Relaxed structures: YRhSb

In YRhSb, one Y atom in 8 was replaced by Sc, La or Lu. All runs used one cell of 24 atoms, in which the atoms and the lattice relaxed.

Sc substituting for Y in YRhSb (F-43m), 1 in 8, relaxed in r2SCAN (VASP):
{"group": "F-43m", "cell": {"a": 12.989}, "sites": [["Rh", "16e", 0.121, 0.121, 0.121], ["Rh", "16e", 0.1249, 0.1249, 0.6249], ["Sb", "4c", 0.25, 0.25, 0.25], ["Sb", "4d", 0.25, 0.25, 0.75], ["Sb", "24f", 0, 0, 0.247], ["Sc", "4a", 0, 0, 0], ["Y", "4b", 0, 0, 0.5], ["Y", "24g", 0.0008, 0.25, 0.25]]}

Sc substituting for Y in YRhSb (F-43m), 1 in 8, relaxed in PBEsol (VASP):
{"group": "F-43m", "cell": {"a": 12.874}, "sites": [["Rh", "16e", 0.1215, 0.1215, 0.1215], ["Rh", "16e", 0.1249, 0.1249, 0.6249], ["Sb", "4c", 0.25, 0.25, 0.25], ["Sb", "4d", 0.25, 0.25, 0.75], ["Sb", "24f", 0, 0, 0.2472], ["Sc", "4a", 0, 0, 0], ["Y", "4b", 0, 0, 0.5], ["Y", "24g", 0.0008, 0.25, 0.25]]}

La substituting for Y in YRhSb (F-43m), 1 in 8, relaxed in r2SCAN (VASP):
{"group": "F-43m", "cell": {"a": 13.102}, "sites": [["La", "4a", 0, 0, 0], ["Rh", "16e", 0.1253, 0.1253, 0.6253], ["Rh", "16e", 0.1271, 0.1271, 0.1271], ["Sb", "4c", 0.25, 0.25, 0.25], ["Sb", "4d", 0.25, 0.25, 0.75], ["Sb", "24f", 0, 0, 0.2551], ["Y", "4b", 0, 0, 0.5], ["Y", "24g", 0.001, 0.25, 0.75]]}

La substituting for Y in YRhSb (F-43m), 1 in 8, relaxed in PBEsol (VASP):
{"group": "F-43m", "cell": {"a": 12.98}, "sites": [["La", "4a", 0, 0, 0], ["Rh", "16e", 0.1253, 0.1253, 0.6253], ["Rh", "16e", 0.1267, 0.1267, 0.1267], ["Sb", "4c", 0.25, 0.25, 0.25], ["Sb", "4d", 0.25, 0.25, 0.75], ["Sb", "24f", 0, 0, 0.2549], ["Y", "4b", 0, 0, 0.5], ["Y", "24g", 0.001, 0.25, 0.75]]}

Lu substituting for Y in YRhSb (F-43m), 1 in 8, relaxed in r2SCAN (VASP):
{"group": "F-43m", "cell": {"a": 13.022}, "sites": [["Lu", "4a", 0, 0, 0], ["Rh", "16e", 0.1236, 0.1236, 0.1236], ["Rh", "16e", 0.125, 0.125, 0.625], ["Sb", "4c", 0.25, 0.25, 0.25], ["Sb", "4d", 0.25, 0.25, 0.75], ["Sb", "24f", 0, 0, 0.2487], ["Y", "4b", 0, 0, 0.5], ["Y", "24g", 0.0002, 0.25, 0.25]]}

Lu substituting for Y in YRhSb (F-43m), 1 in 8, relaxed in PBEsol (VASP):
{"group": "F-43m", "cell": {"a": 12.908}, "sites": [["Lu", "4a", 0, 0, 0], ["Rh", "16e", 0.1238, 0.1238, 0.1238], ["Rh", "16e", 0.125, 0.125, 0.625], ["Sb", "4c", 0.25, 0.25, 0.25], ["Sb", "4d", 0.25, 0.25, 0.75], ["Sb", "24f", 0, 0, 0.2489], ["Y", "4b", 0, 0, 0.5], ["Y", "24g", 0.0002, 0.25, 0.25]]}
